Sr4H4Br3Cl (I4mm)

Sr4H4Br3Cl was modelled from SrHBr (P4/nmm) by replacing 25% of the Br by Cl in an ordered pattern.

VASP relaxed the cell in PBE, with PBE PAW potentials (H, Cl, Br, Sr_sv), a 520 eV cutoff, Gaussian smearing of 0.02 eV. That geometry also served for the hybrid HSE06@PBE (GPAW). A copy was also relaxed with the machine-learned potential PET-OMat-S.

Computing times, on virtual CPUs of a shared server
Method | k-points | One run
PBE (VASP) | 5×5×5 | not given
HSE06@PBE (GPAW) | 3×3×3 | 2.5 min on 4 CPUs
PET-OMat-S | n/a | under 1 s on 1 CPU
One run is the wall time to compute the 12-atom cell from scratch, at fixed geometry with those k-points, plus any analysis of its bands, orbitals and charges, which differs between methods.

The HSE06@PBE k-mesh misses a band edge, which was reached by a step of 0.27 eV along the PBE bands. The formation energy's elemental references include the Br2 molecule.

The crystal is tetragonal (I4mm). Its primitive cell in fractional coordinates:
a, b, c = 5.948, 5.948, 8.498 Å; α, β, γ = 110.49°, 110.49°, 90°
H 0.0009 0.5009 0.9989
H 0.498 0.998 0.9989
H 0.0009 0.998 0.9989
H 0.498 0.5009 0.9989
Cl 0.5852 0.0852 0.6704
Br 0.0757 0.5757 0.6513
Br 0.9249 0.9249 0.3498
Br 0.4249 0.4249 0.3498
Sr 0.1545 0.1545 0.809
Sr 0.6545 0.6545 0.809
Sr 0.3427 0.8427 0.1854
Sr 0.84 0.34 0.1799

At 0 K, PBE finds no imaginary vibration at the zone centre. Its PBE energy of mixing from SrHBr and SrHCl in the P4/nmm structure is +4 meV/atom.

Property | PBE | HSE06@PBE | PET-OMat-S
Band gap (eV) | 3.94 | 5.11 | n/a
Formation energy (eV/atom) | −1.467 | n/a | −1.515
Volume per atom (Å³) | 21.77 | n/a | 21.85
Mean static permittivity | 10.3 | n/a | n/a

In PBE the gap is direct in this ordered cell; the valence edge is mainly Br p and H s; the conduction edge is mainly Sr d. GLLB-SC in the program GPAW has no result, as it didn't converge within the allowed steps.